Relaxed structures: BaPbO3

One point defect at a time was put into BaPbO3: O vacancy (5-fold site); Pb vacancy; Li interstitial. The perfect cell has 30 atoms. Its lattice was held, and the atoms relaxed.

A neutral O vacancy (5-fold site) in BaPbO3 (Imma), 30-atom cell, spin-polarized, relaxed in PBEsol (VASP):
{"group": "Imm2", "cell": {"a": 8.541, "b": 18.111, "c": 6.13}, "sites": [["Ba", "2a", 0, 0, 0.7462], ["Ba", "2b", 0, 0.5, 0.2348], ["Ba", "4d", 0, 0.1751, 0.2469], ["Ba", "4d", 0, 0.3319, 0.7581], ["O", "2b", 0, 0.5, 0.6736], ["O", "4d", 0, 0.174, 0.6796], ["O", "4d", 0, 0.339, 0.3166], ["O", "8e", 0.1952, 0.0837, 0.003], ["O", "8e", 0.213, 0.252, 0.9981], ["O", "8e", 0.2306, 0.4189, 0.0052], ["Pb", "4c", 0.2458, 0.5, 0.7426], ["Pb", "8e", 0.2469, 0.1664, 0.7534]]}

A neutral Pb vacancy in BaPbO3 (Imma), 30-atom cell, spin-polarized, relaxed in PBEsol (VASP):
{"group": "C2/m", "cell": {"a": 10.513, "b": 18.111, "c": 6.13, "beta": 125.67}, "sites": [["Ba", "4i", 0.233, 0, 0.7256], ["Ba", "8j", 0.2375, 0.1545, 0.2299], ["O", "4i", 0.2377, 0.5, 0.687], ["O", "8j", 0.0183, 0.0838, 0.7377], ["O", "8j", 0.0429, 0.4154, 0.7954], ["O", "8j", 0.0515, 0.2498, 0.8062], ["O", "8j", 0.2466, 0.3322, 0.322], ["Pb", "2d", 0, 0.5, 0.5], ["Pb", "4g", 0, 0.3335, 0], ["Pb", "4h", 0, 0.175, 0.5]]}

A neutral Li interstitial in BaPbO3 (Imma), 30-atom cell, relaxed in PBEsol (VASP):
31
Lattice="0 0 -6.1303 0 8.541 0 9.0555 -4.2705 -3.0651" pbc="T T T"
O 7.454 4.588 -7.672
O 7.401 -0.299 -7.564
O 3.091 2.148 -6.697
O 8.985 2.108 -6.567
Ba 5.962 -2.176 -6.204
Pb 2.988 0.003 -6.244
Pb 9.014 -0.026 -6.153
Pb 9 4.245 -6.208
Pb 2.938 4.3 -6.154
Ba 6.225 2.012 -5.905
O 9.028 -2.162 -5.794
O 2.923 6.413 -5.762
O 1.361 0.297 -4.824
O 1.378 3.906 -4.723
O 4.479 0.299 -4.648
O 4.479 3.906 -4.648
O 7.58 3.906 -4.574
O 7.597 0.297 -4.472
O 6.035 -2.128 -3.534
Ba 2.733 2.012 -3.391
Ba 8.896 -2.108 -3.119
Pb 5.97 0.003 -3.053
Pb 6.02 4.3 -3.143
Ba 2.996 6.365 -3.092
O 5.867 2.148 -2.6
O 1.558 -0.299 -1.732
O 4.479 -0.446 -1.583
Li 4.479 2.738 -1.583
O 1.504 4.588 -1.625
O 4.479 4.553 -1.583
Ba 0.062 6.433 -0.048
